Relaxed structures from a DFT study of Ga on Sn's site in SnO2 (P42/mnm)

They can include metastable forms and reference structures, such as a clean host or a free molecule. Learned potentials proposed many of the starting structures, and made any amorphous part.

A periodic cell (GaO48Sn23, charge -1), relaxed in r2SCAN:
72
Lattice="9.5187 0 0 0 9.5187 0 0 0 9.6027" pbc="T T T"
O 3.83 0.915 1.599
O 8.611 0.911 1.553
Sn 2.341 2.342 1.576
Sn 7.167 2.35 1.589
O 0.908 3.826 1.598
O 5.688 3.822 1.597
O 3.828 5.696 1.597
O 8.603 5.689 1.599
Sn 2.348 7.167 1.589
Sn 7.167 7.168 1.578
O 0.909 8.61 1.556
O 5.681 8.597 1.599
O 6.218 1.449 3.197
O 1.456 1.454 3.208
O 3.291 3.3 3.179
O 8.058 3.305 3.199
Sn 4.755 4.757 3.186
Sn 9.516 4.758 3.195
O 1.454 6.213 3.198
O 6.221 6.215 3.183
O 3.299 8.064 3.2
O 8.055 8.062 3.208
Sn 4.757 9.517 3.195
Sn 9.514 9.517 3.157
O 3.843 0.93 4.797
O 8.602 0.92 4.799
Sn 2.386 2.387 4.795
Sn 7.144 2.37 4.797
O 0.922 3.837 4.798
O 5.674 3.828 4.798
O 3.834 5.683 4.798
O 8.592 5.679 4.797
Sn 2.369 7.146 4.798
Sn 7.128 7.128 4.798
O 0.911 8.598 4.798
O 5.671 8.586 4.797
O 6.219 1.448 6.397
O 1.46 1.452 6.385
O 3.291 3.3 6.414
O 8.056 3.306 6.397
Sn 4.756 4.758 6.41
Sn 9.516 4.759 6.4
O 1.455 6.212 6.398
O 6.222 6.215 6.414
O 3.297 8.067 6.398
O 8.054 8.064 6.387
Sn 4.758 9.517 6.4
Sn 9.516 9.517 6.441
O 3.833 0.918 7.996
O 8.611 0.91 8.045
Sn 2.344 2.346 8.017
Sn 7.166 2.348 8.007
O 0.909 3.827 7.996
O 5.685 3.82 7.999
O 3.827 5.694 8
O 8.605 5.691 7.996
Sn 2.347 7.166 8.007
Sn 7.169 7.17 8.018
O 0.899 8.602 8.044
O 5.683 8.599 7.997
O 1.424 1.417 9.596
O 6.19 1.468 9.6
O 3.288 3.297 9.6
O 8.037 3.333 9.598
Sn 4.756 4.757 9.6
Sn 9.515 4.758 9.599
O 1.472 6.186 9.6
O 6.221 6.215 9.598
O 3.325 8.046 9.598
O 8.088 8.094 9.601
Ga 0 9.516 9.6
Sn 4.757 9.516 9.599

A periodic cell (GaO48Sn23, charge +1), relaxed in r2SCAN:
72
Lattice="9.5187 0 0 0 9.5187 0 0 0 9.6027" pbc="T T T"
Sn 4.777 0.003 0.003
O 3.203 3.181 0.008
O 1.433 6.252 0.027
O 8.078 8.024 -0.001
O 1.463 0.635 0.604
O 8.528 0.86 1.526
O 1.132 8.932 1.469
O 3.9 0.946 1.626
Sn 7.139 2.37 1.584
O 0.923 3.763 1.569
O 5.659 3.813 1.581
O 3.823 5.624 1.582
O 8.587 5.658 1.591
Sn 2.47 7.133 1.567
Sn 7.135 7.122 1.58
O 5.696 8.586 1.598
Sn 2.392 2.322 1.675
O 1.401 6.308 3.124
Sn 9.429 0.1 3.201
O 6.23 1.461 3.21
O 3.315 3.301 3.206
O 8.08 3.283 3.19
Sn 0.005 4.753 3.179
Sn 4.777 4.759 3.196
O 6.221 6.229 3.191
O 8.125 8.048 3.155
O 3.319 8.069 3.178
Sn 4.797 9.513 3.21
O 1.411 1.485 3.254
O 3.832 0.912 4.799
O 8.57 0.95 4.843
Sn 2.39 2.383 4.791
Sn 7.12 2.407 4.808
O 0.955 3.868 4.787
O 5.693 3.878 4.8
O 3.812 5.712 4.764
O 8.6 5.68 4.779
Sn 2.348 7.171 4.777
Sn 7.174 7.151 4.784
O 0.911 8.648 4.765
O 5.709 8.592 4.801
O 3.351 3.351 6.32
Sn 0.013 0.01 6.431
O 1.475 1.486 6.412
O 6.185 1.477 6.405
O 8.051 3.331 6.4
Sn 0 4.761 6.387
Sn 4.761 4.84 6.382
O 1.434 6.234 6.386
O 6.226 6.242 6.395
O 3.288 8.068 6.395
O 8.075 8.069 6.394
Sn 4.762 9.508 6.399
Sn 2.488 2.469 7.875
O 3.776 0.907 8.017
O 8.621 0.985 8.018
Sn 7.132 2.396 7.995
O 0.935 3.783 8.017
O 5.619 3.817 7.982
O 3.754 5.646 8.008
O 8.615 5.675 7.992
Sn 7.155 7.143 7.994
Sn 2.317 7.19 7.999
O 5.699 8.616 7.997
O 0.856 8.627 8.053
Ga 9.228 9.495 9.494
O 6.194 1.474 9.58
O 8.046 3.326 9.594
Sn 4.753 4.745 9.583
Sn -0.001 4.761 9.6
O 6.203 6.203 9.577
O 3.369 8.026 9.578

A periodic cell (GaO48Sn23, atomic moments summing to 0.8 μB), relaxed in r2SCAN:
72
Lattice="9.5187 0 0 0 9.5187 0 0 0 9.6027" pbc="T T T"
O 8.614 0.911 1.546
O 0.91 8.614 1.545
O 3.832 0.92 1.595
Sn 2.355 2.357 1.581
Sn 7.164 2.358 1.588
O 0.919 3.833 1.595
O 5.692 3.83 1.595
O 3.83 5.694 1.595
O 8.602 5.689 1.595
Sn 2.358 7.164 1.589
Sn 7.164 7.166 1.581
O 5.687 8.602 1.595
Sn 0.001 0.003 3.16
Sn 4.761 0.002 3.195
O 1.457 1.458 3.203
O 6.222 1.452 3.194
O 3.299 3.302 3.182
O 8.069 3.3 3.195
Sn 0.001 4.761 3.195
Sn 4.761 4.761 3.188
O 1.451 6.223 3.194
O 6.222 6.222 3.183
O 3.297 8.072 3.195
O 8.063 8.066 3.202
O 3.845 0.933 4.796
O 8.603 0.92 4.797
Sn 2.388 2.389 4.796
Sn 7.147 2.374 4.796
O 0.931 3.845 4.796
O 5.684 3.835 4.797
O 3.836 5.687 4.796
O 8.591 5.678 4.796
Sn 2.373 7.148 4.797
Sn 7.134 7.135 4.796
O 0.918 8.603 4.797
O 5.676 8.59 4.796
Sn 0.002 0.003 6.434
Sn 4.76 0.002 6.398
O 1.458 1.458 6.39
O 6.224 1.451 6.399
O 3.299 3.301 6.411
O 8.07 3.299 6.398
Sn 0.001 4.761 6.398
Sn 4.76 4.762 6.405
O 1.452 6.222 6.399
O 6.222 6.221 6.41
O 3.298 8.071 6.398
O 8.064 8.066 6.391
O 3.833 0.92 7.997
O 8.613 0.911 8.049
Sn 2.356 2.356 8.012
Sn 7.163 2.359 8.005
O 0.919 3.833 7.997
O 5.691 3.83 7.998
O 3.83 5.694 7.999
O 8.602 5.689 7.997
Sn 2.357 7.165 8.005
Sn 7.165 7.165 8.011
O 0.909 8.614 8.048
O 5.688 8.602 7.997
Ga 0 0.002 9.598
Sn 4.76 0.002 9.597
O 1.421 1.423 9.598
O 6.196 1.471 9.598
O 3.297 3.298 9.598
O 8.049 3.328 9.598
Sn 0.001 4.761 9.598
Sn 4.76 4.761 9.598
O 1.471 6.196 9.598
O 6.224 6.224 9.598
O 3.326 8.05 9.598
O 8.098 8.1 9.598

A periodic cell (GaO96Sn47, charge -1), relaxed in r2SCAN:
144
Lattice="-9.5187 -9.5187 0 9.5187 -9.5187 0 0 -9.5187 9.6027" pbc="T T T"
O -1.477 -15.701 0
Sn -0.005 -14.277 0
O -3.3 -12.819 0
O 1.449 -12.817 0
O -6.184 -10.994 0
O -1.453 -10.971 0
O 3.297 -10.968 0
O 8.092 -10.943 0
Sn -4.759 -9.523 0
Sn 0 -9.519 0
Sn 4.759 -9.514 0
O -8.092 -8.095 0
O -3.298 -8.069 0
O 1.452 -8.066 0
O 6.184 -8.044 0
O -6.217 -6.216 0
O -1.45 -6.221 0
O 3.3 -6.219 0
Sn -4.76 -4.759 0
Sn 0.005 -4.76 0
Sn 4.76 -4.76 0
O -3.303 -3.303 0
O 1.476 -3.336 0
Ga 0.001 0 -0.001
O -0.912 -18.123 1.543
O -8.606 -10.432 1.544
Sn -2.354 -16.683 1.591
Sn 2.351 -16.687 1.577
O -3.829 -15.209 1.602
O 0.921 -15.195 1.6
O 3.831 -13.35 1.599
O -5.69 -13.347 1.602
O -0.919 -13.341 1.603
Sn -7.165 -11.873 1.591
Sn -2.377 -11.895 1.605
Sn 2.377 -11.895 1.603
Sn 7.167 -11.87 1.578
O -3.823 -10.438 1.603
O 0.922 -10.441 1.61
O 5.674 -10.442 1.6
O -5.676 -8.596 1.6
O -0.922 -8.597 1.61
O 3.823 -8.599 1.603
Sn -2.377 -7.142 1.603
Sn 2.376 -7.142 1.605
O -3.832 -5.687 1.599
O 0.919 -5.696 1.603
O -0.922 -3.843 1.6
Sn 0 -19.037 3.131
O -1.457 -20.493 3.201
O -3.307 -17.584 3.199
O 1.456 -17.582 3.201
O -6.216 -15.734 3.204
O -1.455 -15.73 3.199
O 3.301 -15.736 3.183
Sn -4.76 -14.278 3.194
Sn -0.001 -14.277 3.2
Sn 4.759 -14.278 3.199
O -8.065 -12.826 3.199
O -3.303 -12.822 3.204
O 1.452 -12.82 3.204
O 6.217 -12.82 3.183
O -6.211 -10.973 3.199
O -1.456 -10.974 3.211
O 3.3 -10.971 3.204
Sn -4.759 -9.52 3.2
Sn 0 -9.519 3.227
Sn 4.758 -9.518 3.2
O -3.301 -8.067 3.204
O 1.455 -8.064 3.211
O -1.452 -6.218 3.204
Sn 0.001 -4.76 3.2
Sn 2.375 -21.413 4.794
O 0.921 -19.959 4.774
O -5.68 -18.11 4.803
O -0.922 -18.115 4.774
O 3.838 -18.11 4.8
Sn -7.136 -16.654 4.813
Sn -2.376 -16.662 4.794
Sn 2.383 -16.654 4.789
O -8.592 -15.2 4.803
O -3.834 -15.204 4.801
O 0.927 -15.199 4.8
O 5.685 -15.204 4.801
O -5.685 -13.352 4.801
O -0.927 -13.357 4.803
O 3.834 -13.352 4.801
O 8.591 -13.357 4.799
Sn -2.383 -11.902 4.813
Sn 2.375 -11.894 4.808
Sn 7.135 -11.902 4.789
O -3.838 -10.446 4.803
O 0.921 -10.441 4.829
O 5.68 -10.447 4.8
O -0.921 -8.597 4.829
Sn -2.375 -7.144 4.808
Sn -0.001 -23.796 6.402
O 1.452 -22.338 6.398
O -1.455 -20.492 6.391
O 3.3 -20.49 6.398
Sn -4.759 -19.038 6.402
Sn 0 -19.037 6.375
Sn 4.759 -19.036 6.402
O -3.301 -17.585 6.398
O 1.455 -17.582 6.391
O 6.212 -17.584 6.404
O -6.218 -15.736 6.42
O -1.453 -15.737 6.398
O 3.303 -15.734 6.398
O 8.064 -15.73 6.403
Sn -4.76 -14.278 6.404
Sn 0.001 -14.279 6.402
Sn 4.759 -14.278 6.408
O -3.301 -12.82 6.42
O 1.454 -12.826 6.403
O 6.216 -12.822 6.398
O -1.457 -10.974 6.402
O 3.307 -10.972 6.404
O 1.457 -8.064 6.402
Sn 0 -9.519 6.472
O 0.922 -24.714 8.002
O -0.919 -22.86 7.999
O 3.831 -22.869 8.004
Sn -2.377 -21.414 7.997
Sn 2.376 -21.414 8
O -3.823 -19.957 7.999
O 0.922 -19.959 7.993
O 5.675 -19.96 8.002
O -5.675 -18.114 8.002
O -0.922 -18.115 7.992
O 3.823 -18.118 7.999
Sn -7.167 -16.686 8.025
Sn -2.377 -16.66 8
Sn 2.377 -16.661 7.997
Sn 7.165 -16.683 8.012
O -3.832 -15.206 8.003
O 0.919 -15.214 7.999
O 5.689 -15.209 8
O -0.922 -13.361 8.002
O 3.829 -13.348 8
Sn -2.351 -11.87 8.025
Sn 2.354 -11.873 8.012
O 8.607 -18.122 8.059
O 0.911 -10.434 8.059

A periodic cell (GaO96Sn47, charge +1), relaxed in r2SCAN:
144
Lattice="-9.5187 -9.5187 0 9.5187 -9.5187 0 0 -9.5187 9.6027" pbc="T T T"
O -1.465 -15.73 0.001
Sn -0.001 -14.3 0.004
Sn 4.734 -14.303 0.006
O 3.3 -10.996 -0.001
Sn -4.731 -9.516 0.014
Sn -0.003 -9.517 0.004
O -3.306 -8.052 0.003
O 1.447 -8.058 0.002
O -6.326 -6.35 0.016
O -1.465 -6.201 0
Sn -0.002 -4.742 0.002
O 1.433 -3.243 0.04
O -1.457 -1.483 0.009
O -8.073 -8.889 0.628
O -1 -18.185 1.535
O -8.381 -10.107 1.489
Sn -2.393 -16.68 1.59
O 0.91 -15.304 1.581
O -3.824 -15.203 1.591
O -5.655 -13.364 1.595
O -0.903 -13.377 1.61
O 3.8 -13.4 1.596
Sn -7.038 -11.895 1.578
Sn -2.36 -11.912 1.601
Sn 2.365 -11.908 1.601
Sn 7.111 -11.904 1.586
O -3.813 -10.451 1.608
O 0.917 -10.45 1.602
O 5.67 -10.446 1.598
O -5.617 -8.575 1.637
O -0.928 -8.593 1.602
O 3.822 -8.598 1.597
Sn -2.37 -7.13 1.605
Sn 2.381 -7.129 1.585
O -3.873 -5.711 1.599
O 0.935 -5.659 1.598
O -0.952 -3.838 1.591
Sn 2.392 -16.721 1.703
O -8.114 -12.709 3.136
O -1.41 -20.508 3.164
Sn -0.083 -18.944 3.198
O -3.322 -17.582 3.207
O -1.444 -15.773 3.198
O -6.205 -15.725 3.177
O 3.304 -15.74 3.241
Sn -4.739 -14.278 3.192
Sn 0.006 -14.317 3.207
Sn 4.758 -14.279 3.214
O 1.451 -12.851 3.197
O -3.29 -12.822 3.202
O 6.21 -12.815 3.198
O -6.195 -10.957 3.193
O -1.447 -10.975 3.202
O 3.297 -10.99 3.198
Sn -4.714 -9.523 3.222
Sn -0.005 -9.516 3.208
Sn 4.743 -9.523 3.196
O -3.278 -8.061 3.212
O 1.446 -8.061 3.173
O -1.454 -6.195 3.201
Sn -0.002 -4.731 3.183
O 1.419 -17.56 3.289
Sn 2.372 -7.141 4.741
O -0.915 -22.86 4.792
Sn -2.368 -21.409 4.793
Sn 2.362 -21.386 4.785
O 0.903 -19.927 4.765
O -0.971 -18.107 4.831
O 3.841 -18.12 4.809
Sn -2.409 -16.647 4.809
Sn 7.149 -16.646 4.807
O -8.576 -15.175 4.777
O -3.829 -15.177 4.798
O 0.93 -15.205 4.822
O 5.683 -15.192 4.812
O -0.927 -13.368 4.798
O -5.696 -13.331 4.773
O 3.825 -13.346 4.802
Sn -2.359 -11.897 4.803
Sn 2.362 -11.901 4.803
O -3.822 -10.451 4.819
O 0.927 -10.431 4.809
O 5.692 -10.441 4.79
O -0.904 -8.58 4.821
O 3.825 -8.598 4.799
Sn 2.393 -16.654 4.855
O -6.182 -15.696 6.302
Sn 0.002 -23.801 6.39
O 1.452 -22.345 6.388
O -1.445 -20.496 6.398
O 3.3 -20.501 6.401
Sn -4.763 -19.052 6.396
Sn 0.001 -19.037 6.406
Sn 4.761 -19.037 6.412
O -3.341 -17.568 6.413
O 1.448 -17.58 6.426
O 6.219 -17.58 6.402
O -1.478 -15.721 6.409
O 3.311 -15.723 6.429
O 8.071 -15.723 6.401
Sn -0.006 -14.276 6.408
Sn -4.75 -14.232 6.382
Sn 4.749 -14.247 6.409
O -3.3 -12.814 6.407
O 1.436 -12.807 6.41
O 6.22 -12.809 6.398
O -1.458 -10.966 6.411
O 3.284 -10.959 6.405
Sn 0.012 -9.515 6.435
O 1.481 -8.039 6.393
Sn -7.03 -16.577 7.868
O 0.929 -24.794 8.014
O -0.9 -22.886 7.999
O 3.78 -22.931 8.008
Sn -2.368 -21.419 7.997
Sn 2.367 -21.42 8
O 0.918 -19.968 8.005
O 5.68 -19.967 8.008
O -3.823 -19.941 7.999
O -5.732 -18.127 8.022
O -0.934 -18.115 8.004
O 3.82 -18.119 8.003
O 8.625 -18.053 8.023
Sn -2.383 -16.653 8.006
Sn 2.377 -16.65 8.016
Sn 7.131 -16.647 8
O -3.903 -15.238 8.003
O 0.927 -15.186 8.014
O 5.688 -15.184 7.99
O -0.932 -13.353 8.005
O 3.81 -13.327 8.01
Sn -2.379 -11.898 8.008
Sn 2.326 -11.846 8.01
O 0.859 -10.407 8.06
Ga 9.22 -19.063 9.496
O 1.456 -22.372 9.601
O 6.182 -22.358 9.592
O -3.286 -22.344 9.597
O -6.152 -20.508 9.588
O -1.445 -20.504 9.601
Sn 4.743 -19.04 9.6
O 6.189 -17.577 9.586
O 3.31 -15.724 9.601
Sn 4.771 -14.274 9.586

A periodic cell (GaO48Sn23, charge +1), relaxed in HSE06:
72
Lattice="9.5187 0 0 0 9.5187 0 0 0 9.6027" pbc="T T T"
O 3.183 3.16 0.008
O 1.447 6.249 0.026
O 1.402 0.582 0.667
O 8.505 0.854 1.548
O 1.133 8.934 1.518
O 3.884 0.93 1.62
Sn 7.136 2.369 1.589
O 0.917 3.759 1.569
O 5.657 3.819 1.575
O 3.842 5.631 1.576
O 8.604 5.665 1.588
Sn 2.476 7.129 1.569
Sn 7.138 7.129 1.583
O 5.692 8.591 1.595
Sn 2.385 2.312 1.68
O 1.425 6.291 3.126
Sn 9.428 0.1 3.204
O 6.221 1.471 3.211
O 3.312 3.298 3.201
O 8.071 3.29 3.189
Sn 0.006 4.753 3.18
Sn 4.779 4.758 3.195
O 6.231 6.227 3.187
O 3.324 8.059 3.181
O 8.114 8.051 3.161
Sn 4.794 9.515 3.208
O 1.41 1.49 3.259
O 3.835 0.913 4.797
O 8.577 0.95 4.842
Sn 2.388 2.386 4.785
Sn 7.121 2.407 4.805
O 0.944 3.866 4.788
O 5.692 3.881 4.799
O 3.828 5.714 4.764
O 8.607 5.684 4.778
Sn 2.353 7.17 4.777
Sn 7.174 7.153 4.783
O 0.907 8.644 4.765
O 5.704 8.595 4.798
O 3.352 3.357 6.312
Sn 0.019 0.005 6.425
O 1.485 1.495 6.412
O 6.19 1.481 6.402
O 8.049 3.329 6.4
Sn 0 4.764 6.385
Sn 4.767 4.844 6.38
O 1.446 6.23 6.385
O 6.234 6.242 6.395
O 3.284 8.069 6.394
O 8.068 8.069 6.393
Sn 4.761 9.511 6.394
Sn 2.501 2.484 7.861
O 3.786 0.915 8.009
O 8.612 0.973 8.008
Sn 7.132 2.395 7.991
O 0.937 3.788 8.011
O 5.624 3.826 7.985
O 3.775 5.65 8.009
O 8.623 5.674 7.994
Sn 7.157 7.145 7.99
Sn 2.315 7.192 7.996
O 0.854 8.62 8.033
O 5.689 8.616 7.993
Ga 9.203 9.504 9.489
Sn 4.776 0.004 9.601
O 6.195 1.478 9.579
O 8.05 3.315 9.593
Sn 0.005 4.757 9.598
Sn 4.769 4.757 9.581
O 6.22 6.21 9.578
O 3.353 8.035 9.578
O 8.066 8.037 9.599

A periodic cell (GaO48Sn23, charge -1), relaxed in HSE06:
72
Lattice="9.5187 0 0 0 9.5187 0 0 0 9.6027" pbc="T T T"
O 3.833 0.914 1.599
O 8.61 0.91 1.558
Sn 2.346 2.347 1.578
Sn 7.165 2.349 1.589
O 0.908 3.829 1.599
O 5.684 3.826 1.597
O 3.829 5.69 1.596
O 8.604 5.685 1.6
Sn 2.348 7.166 1.59
Sn 7.166 7.167 1.578
O 0.906 8.608 1.557
O 5.679 8.6 1.599
O 1.459 1.457 3.207
O 6.218 1.451 3.198
O 3.291 3.297 3.186
O 8.057 3.301 3.199
Sn 4.755 4.757 3.187
Sn 9.516 4.757 3.196
O 1.454 6.214 3.198
O 6.222 6.218 3.185
O 3.296 8.063 3.199
O 8.054 8.059 3.206
Sn 4.756 9.517 3.196
Sn 9.516 9.517 3.157
O 3.844 0.927 4.797
O 8.601 0.918 4.797
Sn 2.383 2.384 4.799
Sn 7.144 2.37 4.798
O 0.92 3.839 4.798
O 5.675 3.832 4.798
O 3.836 5.681 4.798
O 8.593 5.676 4.798
Sn 2.369 7.146 4.797
Sn 7.13 7.131 4.798
O 0.912 8.597 4.798
O 5.67 8.589 4.798
O 1.46 1.455 6.39
O 6.218 1.45 6.397
O 3.291 3.298 6.411
O 8.057 3.302 6.397
Sn 4.756 4.757 6.409
Sn 9.516 4.757 6.399
O 1.455 6.215 6.397
O 6.222 6.218 6.41
O 3.295 8.064 6.397
O 8.053 8.06 6.389
Sn 4.756 9.517 6.399
Sn 9.516 9.517 6.438
O 3.834 0.915 7.997
O 8.609 0.91 8.036
Sn 2.347 2.348 8.017
Sn 7.165 2.349 8.007
O 0.908 3.83 7.997
O 5.684 3.824 7.999
O 3.828 5.69 7.999
O 8.605 5.686 7.996
Sn 2.348 7.166 8.007
Sn 7.167 7.168 8.018
O 0.902 8.605 8.038
O 5.679 8.601 7.997
Ga 9.517 -0.001 9.598
O 1.431 1.427 9.598
O 6.195 1.466 9.599
O 3.29 3.296 9.6
O 8.042 3.325 9.599
Sn 4.757 4.757 9.599
Sn 9.516 4.758 9.599
O 1.47 6.192 9.6
O 6.223 6.218 9.599
O 3.318 8.048 9.599
O 8.082 8.087 9.6
Sn 4.756 9.517 9.599

A periodic cell (GaO48Sn23, net moment 1 μB), relaxed in HSE06:
72
Lattice="9.5187 0 0 0 9.5187 0 0 0 9.6027" pbc="T T T"
O 8.618 0.906 1.533
O 0.906 8.621 1.532
O 3.8 0.917 1.581
Sn 7.162 2.349 1.588
Sn 2.427 2.429 1.649
O 0.915 3.802 1.583
O 5.674 3.824 1.597
O 3.823 5.676 1.597
O 8.601 5.674 1.601
Sn 7.145 7.146 1.594
Sn 2.349 7.164 1.587
O 5.672 8.602 1.602
Sn 0.006 0.007 3.15
O 1.473 1.474 3.189
O 6.211 1.451 3.193
O 3.32 3.321 3.228
O 8.066 3.289 3.194
Sn 4.781 4.782 3.198
Sn 9.511 4.753 3.198
O 1.449 6.213 3.193
O 6.23 6.23 3.197
O 3.287 8.067 3.194
O 8.065 8.065 3.192
Sn 4.752 9.513 3.198
O 3.837 0.925 4.798
O 8.614 0.921 4.798
Sn 2.374 2.374 4.798
Sn 7.145 2.365 4.798
O 0.923 3.836 4.798
O 5.699 3.847 4.798
O 3.847 5.701 4.797
O 8.595 5.677 4.798
Sn 2.364 7.145 4.798
Sn 7.154 7.155 4.798
O 0.919 8.614 4.798
O 5.675 8.594 4.797
Sn 0.007 0.007 6.446
O 6.213 1.449 6.403
O 1.474 1.472 6.407
O 3.319 3.322 6.367
O 8.066 3.289 6.402
Sn 4.781 4.782 6.397
Sn 9.512 4.753 6.398
O 1.451 6.21 6.403
O 6.23 6.23 6.399
O 3.286 8.068 6.402
O 8.063 8.067 6.403
Sn 4.753 9.512 6.397
Sn 2.428 2.428 7.947
O 3.803 0.917 8.013
Sn 7.163 2.35 8.008
O 0.915 3.8 8.014
O 5.674 3.823 7.998
O 3.824 5.676 7.998
O 8.602 5.674 7.994
Sn 7.146 7.146 8.001
Sn 2.349 7.163 8.007
O 5.672 8.601 7.994
O 8.621 0.908 8.064
O 0.903 8.617 8.062
O 1.397 1.397 9.599
O 6.191 1.464 9.599
O 3.281 3.283 9.599
O 8.047 3.32 9.6
Sn 4.766 4.767 9.599
Sn 9.507 4.766 9.599
O 1.464 6.191 9.599
O 6.216 6.216 9.599
O 3.317 8.049 9.599
O 8.037 8.04 9.599
Ga 9.389 9.389 9.599
Sn 4.766 9.508 9.599

A periodic cell (GaO48Sn23, net moment 1 μB), relaxed in HSE06:
72
Lattice="9.5187 0 0 0 9.5187 0 0 0 9.6027" pbc="T T T"
O 8.617 0.907 1.541
O 0.907 8.616 1.54
O 3.83 0.919 1.592
Sn 2.369 2.372 1.594
Sn 7.156 2.366 1.587
O 0.917 3.832 1.593
O 5.685 3.836 1.595
O 3.836 5.686 1.595
O 8.603 5.691 1.593
Sn 2.367 7.155 1.587
Sn 7.151 7.153 1.592
O 5.688 8.604 1.594
Sn 0.001 0.003 3.166
Sn 4.76 0.003 3.195
O 1.458 1.459 3.195
O 6.227 1.452 3.192
O 3.299 3.301 3.192
O 8.069 3.296 3.192
Sn 0.001 4.762 3.195
Sn 4.761 4.761 3.193
O 1.451 6.228 3.191
O 6.222 6.223 3.192
O 3.293 8.072 3.191
O 8.063 8.065 3.195
O 3.844 0.928 4.796
O 8.605 0.918 4.797
Sn 2.383 2.384 4.796
Sn 7.148 2.374 4.797
O 0.927 3.845 4.796
O 5.685 3.836 4.797
O 3.836 5.687 4.796
O 8.595 5.679 4.796
Sn 2.373 7.149 4.796
Sn 7.139 7.14 4.796
O 0.916 8.605 4.796
O 5.677 8.595 4.796
Sn 0.002 0.002 6.427
Sn 4.761 0.002 6.398
O 1.458 1.458 6.398
O 6.228 1.451 6.402
O 3.3 3.301 6.401
O 8.07 3.295 6.402
Sn 0.002 4.761 6.398
Sn 4.76 4.763 6.4
O 1.452 6.227 6.401
O 6.222 6.222 6.401
O 3.294 8.07 6.401
O 8.063 8.065 6.398
O 3.832 0.919 8
Sn 2.371 2.371 7.999
Sn 7.154 2.368 8.006
O 0.918 3.831 8.001
O 5.685 3.836 7.998
O 3.835 5.687 7.998
O 8.604 5.69 7.999
Sn 2.365 7.157 8.006
Sn 7.152 7.152 8.001
O 5.689 8.604 8
O 8.615 0.908 8.053
O 0.906 8.617 8.052
Sn 4.761 0.002 9.598
Ga 9.517 0 9.598
O 1.421 1.422 9.598
O 6.203 1.468 9.598
O 3.291 3.293 9.598
O 8.053 3.32 9.598
Sn 0.001 4.762 9.598
Sn 4.76 4.761 9.598
O 1.468 6.204 9.598
O 6.229 6.229 9.598
O 3.318 8.055 9.598
O 8.098 8.099 9.598

A periodic cell (GaO48Sn23, charge +1), relaxed in DD-RSH-CAM:
72
Lattice="9.5187 0 0 0 9.5187 0 0 0 9.6027" pbc="T T T"
O 3.169 3.146 0.007
O 1.458 6.246 0.024
O 1.375 0.577 0.693
O 1.113 8.931 1.53
O 3.878 0.923 1.619
O 8.498 0.854 1.56
Sn 7.135 2.366 1.589
O 0.916 3.762 1.571
O 5.657 3.821 1.573
O 3.855 5.634 1.573
O 8.612 5.669 1.587
Sn 2.482 7.122 1.569
Sn 7.138 7.133 1.584
O 5.686 8.593 1.593
Sn 2.384 2.307 1.684
O 1.441 6.282 3.128
Sn 9.427 0.1 3.208
O 6.22 1.475 3.213
O 3.309 3.294 3.2
O 8.065 3.292 3.189
Sn 0.005 4.752 3.179
Sn 4.782 4.756 3.195
O 6.236 6.227 3.185
O 3.321 8.057 3.178
O 8.102 8.056 3.164
Sn 4.793 9.517 3.206
O 1.415 1.491 3.262
O 3.837 0.913 4.796
O 8.58 0.951 4.842
Sn 2.386 2.388 4.785
Sn 7.122 2.408 4.806
O 0.937 3.865 4.787
O 5.692 3.883 4.797
O 3.838 5.714 4.763
O 8.61 5.685 4.777
Sn 2.356 7.17 4.776
Sn 7.172 7.154 4.783
O 0.903 8.643 4.767
O 5.698 8.596 4.797
O 3.353 3.361 6.308
Sn 0.016 0.003 6.426
O 1.49 1.5 6.413
O 6.196 1.482 6.4
O 8.049 3.325 6.401
Sn 0 4.767 6.384
Sn 4.772 4.843 6.378
O 1.452 6.231 6.382
O 6.237 6.242 6.394
O 3.282 8.069 6.393
O 8.062 8.065 6.392
Sn 4.761 9.514 6.391
Sn 2.507 2.492 7.853
O 3.799 0.925 8.002
O 8.603 0.958 8.008
Sn 7.134 2.391 7.991
O 0.943 3.801 8.006
O 5.628 3.83 7.987
O 3.789 5.651 8.01
O 8.625 5.673 7.994
Sn 7.155 7.146 7.989
Sn 2.317 7.19 7.995
O 0.852 8.616 8.024
O 5.68 8.615 7.992
Ga 9.203 9.494 9.494
Sn 4.775 0.006 9.598
O 6.197 1.479 9.58
O 8.053 3.307 9.592
Sn 0.007 4.755 9.597
Sn 4.782 4.763 9.579
O 6.227 6.214 9.579
O 3.34 8.044 9.58
O 8.053 8.04 9.598
